Relaxed structures: IrRh3

One point defect at a time was put into IrRh3: Ir-on-Rh antisite (next to 2 Ir and 10 Rh); Ir vacancy; Rh-on-Ir antisite. The perfect cell has 32 atoms. Its lattice was held, and the atoms relaxed.

IrRh3 (Pmmm), relaxed in r2SCAN+D3(BJ)-ATM:
{"group": "Pmmm", "cell": {"a": 2.688, "b": 3.805, "c": 5.378}, "sites": [["Ir", "1c", 0, 0, 0.5], ["Rh", "1a", 0, 0, 0], ["Rh", "2t", 0.5, 0.5, 0.2517]]}

A neutral Ir-on-Rh antisite (next to 2 Ir and 10 Rh) in IrRh3 (Pmmm), 32-atom cell, relaxed in r2SCAN:
{"group": "Immm", "cell": {"a": 7.624, "b": 10.774, "c": 10.776}, "sites": [["Ir", "2a", 0, 0, 0], ["Ir", "4i", 0, 0, 0.2495], ["Ir", "4j", 0, 0.5, 0.2497], ["Ir", "8l", 0, 0.2503, 0.2504], ["Rh", "2b", 0, 0.5, 0.5], ["Rh", "2c", 0, 0, 0.5], ["Rh", "2d", 0, 0.5, 0], ["Rh", "4g", 0, 0.2494, 0], ["Rh", "4h", 0, 0.2497, 0.5], ["Rh", "16o", 0.2499, 0.1248, 0.1257], ["Rh", "16o", 0.25, 0.125, 0.3741]]}

A neutral Ir-on-Rh antisite (next to 2 Ir and 10 Rh) in IrRh3 (Pmmm), 32-atom cell, relaxed in PBEsol:
{"group": "Immm", "cell": {"a": 7.586, "b": 10.723, "c": 10.724}, "sites": [["Ir", "2a", 0, 0, 0], ["Ir", "4g", 0, 0.2497, 0], ["Ir", "4h", 0, 0.2497, 0.5], ["Ir", "8l", 0, 0.2503, 0.2502], ["Rh", "2b", 0, 0.5, 0.5], ["Rh", "2c", 0, 0, 0.5], ["Rh", "2d", 0, 0.5, 0], ["Rh", "4i", 0, 0, 0.2494], ["Rh", "4j", 0, 0.5, 0.2498], ["Rh", "16o", 0.2499, 0.1256, 0.1248], ["Rh", "16o", 0.25, 0.1257, 0.375]]}

A neutral Ir-on-Rh antisite (next to 2 Ir and 10 Rh) in IrRh3 (Pmmm), 32-atom cell, relaxed in r2SCAN+D3(BJ)-ATM:
{"group": "Immm", "cell": {"a": 7.609, "b": 10.754, "c": 10.756}, "sites": [["Ir", "2a", 0, 0, 0], ["Ir", "4i", 0, 0, 0.2495], ["Ir", "4j", 0, 0.5, 0.2497], ["Ir", "8l", 0, 0.2503, 0.2503], ["Rh", "2b", 0, 0.5, 0.5], ["Rh", "2c", 0, 0, 0.5], ["Rh", "2d", 0, 0.5, 0], ["Rh", "4g", 0, 0.2494, 0], ["Rh", "4h", 0, 0.2497, 0.5], ["Rh", "16o", 0.2499, 0.1248, 0.1256], ["Rh", "16o", 0.25, 0.125, 0.3742]]}

A neutral Ir vacancy in IrRh3 (Pmmm), 32-atom cell, relaxed in r2SCAN:
{"group": "Immm", "cell": {"a": 7.624, "b": 10.774, "c": 10.776}, "sites": [["Ir", "2b", 0, 0.5, 0.5], ["Ir", "2c", 0, 0, 0.5], ["Ir", "2d", 0, 0.5, 0], ["Ir", "4g", 0, 0.2496, 0], ["Ir", "4h", 0, 0.251, 0.5], ["Rh", "4i", 0, 0, 0.2488], ["Rh", "4j", 0, 0.5, 0.2506], ["Rh", "8l", 0, 0.249, 0.2489], ["Rh", "16o", 0.2459, 0.1244, 0.1235], ["Rh", "16o", 0.2495, 0.125, 0.3758]]}

A neutral Ir vacancy in IrRh3 (Pmmm), 32-atom cell, relaxed in PBEsol:
{"group": "Immm", "cell": {"a": 7.586, "b": 10.723, "c": 10.724}, "sites": [["Ir", "2b", 0, 0.5, 0.5], ["Ir", "2c", 0, 0, 0.5], ["Ir", "2d", 0, 0.5, 0], ["Ir", "4i", 0, 0, 0.2493], ["Ir", "4j", 0, 0.5, 0.2508], ["Rh", "4g", 0, 0.2487, 0], ["Rh", "4h", 0, 0.2505, 0.5], ["Rh", "8l", 0, 0.2492, 0.2493], ["Rh", "16o", 0.2461, 0.1236, 0.1244], ["Rh", "16o", 0.2496, 0.3757, 0.125]]}

A neutral Ir vacancy in IrRh3 (Pmmm), 32-atom cell, relaxed in r2SCAN+D3(BJ)-ATM:
{"group": "Immm", "cell": {"a": 7.609, "b": 10.754, "c": 10.756}, "sites": [["Ir", "2b", 0, 0.5, 0.5], ["Ir", "2c", 0, 0, 0.5], ["Ir", "2d", 0, 0.5, 0], ["Ir", "4g", 0, 0.2494, 0], ["Ir", "4h", 0, 0.251, 0.5], ["Rh", "4i", 0, 0, 0.2487], ["Rh", "4j", 0, 0.5, 0.2505], ["Rh", "8l", 0, 0.249, 0.2489], ["Rh", "16o", 0.2457, 0.1243, 0.1234], ["Rh", "16o", 0.2495, 0.125, 0.3757]]}

A neutral Rh-on-Ir antisite in IrRh3 (Pmmm), 32-atom cell, relaxed in r2SCAN:
{"group": "Immm", "cell": {"a": 7.624, "b": 10.774, "c": 10.776}, "sites": [["Ir", "2b", 0, 0.5, 0.5], ["Ir", "2c", 0, 0, 0.5], ["Ir", "2d", 0, 0.5, 0], ["Ir", "4g", 0, 0.2504, 0], ["Ir", "4h", 0, 0.2502, 0.5], ["Rh", "2a", 0, 0, 0], ["Rh", "4i", 0, 0, 0.2506], ["Rh", "4j", 0, 0.5, 0.2502], ["Rh", "8l", 0, 0.2497, 0.2498], ["Rh", "16o", 0.2499, 0.3748, 0.3757], ["Rh", "16o", 0.25, 0.125, 0.3759]]}

A neutral Rh-on-Ir antisite in IrRh3 (Pmmm), 32-atom cell, relaxed in PBEsol:
{"group": "Immm", "cell": {"a": 7.586, "b": 10.723, "c": 10.724}, "sites": [["Ir", "2b", 0, 0.5, 0.5], ["Ir", "2c", 0, 0, 0.5], ["Ir", "2d", 0, 0.5, 0], ["Ir", "4i", 0, 0, 0.2503], ["Ir", "4j", 0, 0.5, 0.2502], ["Rh", "2a", 0, 0, 0], ["Rh", "4g", 0, 0.2505, 0], ["Rh", "4h", 0, 0.2502, 0.5], ["Rh", "8l", 0, 0.2498, 0.2498], ["Rh", "16o", 0.2499, 0.3756, 0.3748], ["Rh", "16o", 0.25, 0.1243, 0.375]]}

A neutral Rh-on-Ir antisite in IrRh3 (Pmmm), 32-atom cell, relaxed in r2SCAN+D3(BJ)-ATM:
{"group": "Immm", "cell": {"a": 7.609, "b": 10.754, "c": 10.756}, "sites": [["Ir", "2b", 0, 0.5, 0.5], ["Ir", "2c", 0, 0, 0.5], ["Ir", "2d", 0, 0.5, 0], ["Ir", "4g", 0, 0.2504, 0], ["Ir", "4h", 0, 0.2502, 0.5], ["Rh", "2a", 0, 0, 0], ["Rh", "4i", 0, 0, 0.2505], ["Rh", "4j", 0, 0.5, 0.2502], ["Rh", "8l", 0, 0.2497, 0.2498], ["Rh", "16o", 0.2499, 0.3748, 0.3756], ["Rh", "16o", 0.25, 0.125, 0.3758]]}
